Relaxed structures: WMoPtAl9

In WMoPtAl9, one Al atom in 27 (site 4 of 4) was replaced by Zn or Sn. All runs used one cell of 36 atoms, in which the atoms and the lattice relaxed.

WMoPtAl9 (P312), relaxed in r2SCAN (VASP):
{"group": "P312", "cell": {"a": 4.917, "c": 8.641}, "sites": [["Al", "1a", 0, 0, 0], ["Al", "1c", "1/3", "2/3", 0], ["Al", "1f", "2/3", "1/3", 0.5], ["Al", "6l", 0.336, 0.002, 0.7457], ["Mo", "1d", "1/3", "2/3", 0.5], ["Pt", "1b", 0, 0, 0.5], ["W", "1e", "2/3", "1/3", 0]]}

WMoPtAl9 (P312), relaxed in PBEsol (VASP):
{"group": "P312", "cell": {"a": 4.922, "c": 8.635}, "sites": [["Al", "1a", 0, 0, 0], ["Al", "1c", "1/3", "2/3", 0], ["Al", "1f", "2/3", "1/3", 0.5], ["Al", "6l", 0.3366, 0.0021, 0.7453], ["Mo", "1d", "1/3", "2/3", 0.5], ["Pt", "1b", 0, 0, 0.5], ["W", "1e", "2/3", "1/3", 0]]}

WMoPtAl9 (P312), relaxed in BEEF-vdW (VASP):
{"group": "P312", "cell": {"a": 4.959, "c": 8.698}, "sites": [["Al", "1a", 0, 0, 0], ["Al", "1c", "1/3", "2/3", 0], ["Al", "1f", "2/3", "1/3", 0.5], ["Al", "6l", 0.3374, 0.0022, 0.7461], ["Mo", "1d", "1/3", "2/3", 0.5], ["Pt", "1b", 0, 0, 0.5], ["W", "1e", "2/3", "1/3", 0]]}

Zn substituting for Al (site 4 of 4) in WMoPtAl9 (P312), 1 in 27, relaxed in r2SCAN (VASP):
{"group": "R32", "cell": {"a": 8.528, "c": 25.831}, "sites": [["Al", "6c", 0, 0, 0.3334], ["Al", "9e", 0, 0.3327, 0.5], ["Al", "9e", 0, 0.6658, 0.5], ["Al", "18f", 0.1071, 0.8865, 0.4151], ["Al", "18f", 0.1078, 0.2205, 0.0815], ["Al", "18f", 0.1091, 0.2196, 0.7484], ["Mo", "9d", 0, 0.3443, 0], ["Pt", "9d", 0, 0.6807, 0], ["W", "3b", 0, 0, 0.5], ["W", "6c", 0, 0, 0.1664], ["Zn", "3a", 0, 0, 0]]}

Zn substituting for Al (site 4 of 4) in WMoPtAl9 (P312), 1 in 27, relaxed in PBEsol (VASP):
{"group": "R32", "cell": {"a": 8.54, "c": 25.789}, "sites": [["Al", "6c", 0, 0, 0.1665], ["Al", "9d", 0, 0.3325, 0], ["Al", "9d", 0, 0.6655, 0], ["Al", "18f", 0.1063, 0.8861, 0.915], ["Al", "18f", 0.1064, 0.22, 0.5811], ["Al", "18f", 0.1084, 0.2192, 0.2482], ["Mo", "9e", 0, 0.3464, 0.5], ["Pt", "9e", 0, 0.6821, 0.5], ["W", "3a", 0, 0, 0], ["W", "6c", 0, 0, 0.3337], ["Zn", "3b", 0, 0, 0.5]]}

Zn substituting for Al (site 4 of 4) in WMoPtAl9 (P312), 1 in 27, relaxed in BEEF-vdW (VASP):
{"group": "R32", "cell": {"a": 8.606, "c": 25.999}, "sites": [["Al", "6c", 0, 0, 0.3335], ["Al", "9e", 0, 0.3327, 0.5], ["Al", "9e", 0, 0.6655, 0.5], ["Al", "18f", 0.1068, 0.2208, 0.0817], ["Al", "18f", 0.1069, 0.8869, 0.4153], ["Al", "18f", 0.108, 0.2189, 0.7485], ["Mo", "9d", 0, 0.3459, 0], ["Pt", "9d", 0, 0.681, 0], ["W", "3b", 0, 0, 0.5], ["W", "6c", 0, 0, 0.1663], ["Zn", "3a", 0, 0, 0]]}

Sn substituting for Al (site 4 of 4) in WMoPtAl9 (P312), 1 in 27, relaxed in r2SCAN (VASP):
{"group": "R32", "cell": {"a": 8.585, "c": 25.953}, "sites": [["Al", "6c", 0, 0, 0.1667], ["Al", "9d", 0, 0.3358, 0], ["Al", "9d", 0, 0.6678, 0], ["Al", "18f", 0.1054, 0.2209, 0.9156], ["Al", "18f", 0.1065, 0.5542, 0.25], ["Al", "18f", 0.1082, 0.8873, 0.2484], ["Mo", "9e", 0, 0.3201, 0.5], ["Pt", "9e", 0, 0.6414, 0.5], ["Sn", "3b", 0, 0, 0.5], ["W", "3a", 0, 0, 0], ["W", "6c", 0, 0, 0.3337]]}

Sn substituting for Al (site 4 of 4) in WMoPtAl9 (P312), 1 in 27, relaxed in PBEsol (VASP):
{"group": "R32", "cell": {"a": 8.588, "c": 25.941}, "sites": [["Al", "6c", 0, 0, 0.3333], ["Al", "9e", 0, 0.3359, 0.5], ["Al", "9e", 0, 0.6679, 0.5], ["Al", "18f", 0.1047, 0.2206, 0.4154], ["Al", "18f", 0.107, 0.5545, 0.7499], ["Al", "18f", 0.1084, 0.8876, 0.7483], ["Mo", "9d", 0, 0.3202, 0], ["Pt", "9d", 0, 0.642, 0], ["Sn", "3a", 0, 0, 0], ["W", "3b", 0, 0, 0.5], ["W", "6c", 0, 0, 0.1663]]}

Sn substituting for Al (site 4 of 4) in WMoPtAl9 (P312), 1 in 27, relaxed in BEEF-vdW (VASP):
{"group": "R32", "cell": {"a": 8.657, "c": 26.138}, "sites": [["Al", "6c", 0, 0, 0.1668], ["Al", "9d", 0, 0.3359, 0], ["Al", "9d", 0, 0.6678, 0], ["Al", "18f", 0.1044, 0.2202, 0.9157], ["Al", "18f", 0.1066, 0.5536, 0.2504], ["Al", "18f", 0.1088, 0.8882, 0.2486], ["Mo", "9e", 0, 0.3205, 0.5], ["Pt", "9e", 0, 0.6423, 0.5], ["Sn", "3b", 0, 0, 0.5], ["W", "3a", 0, 0, 0], ["W", "6c", 0, 0, 0.3337]]}
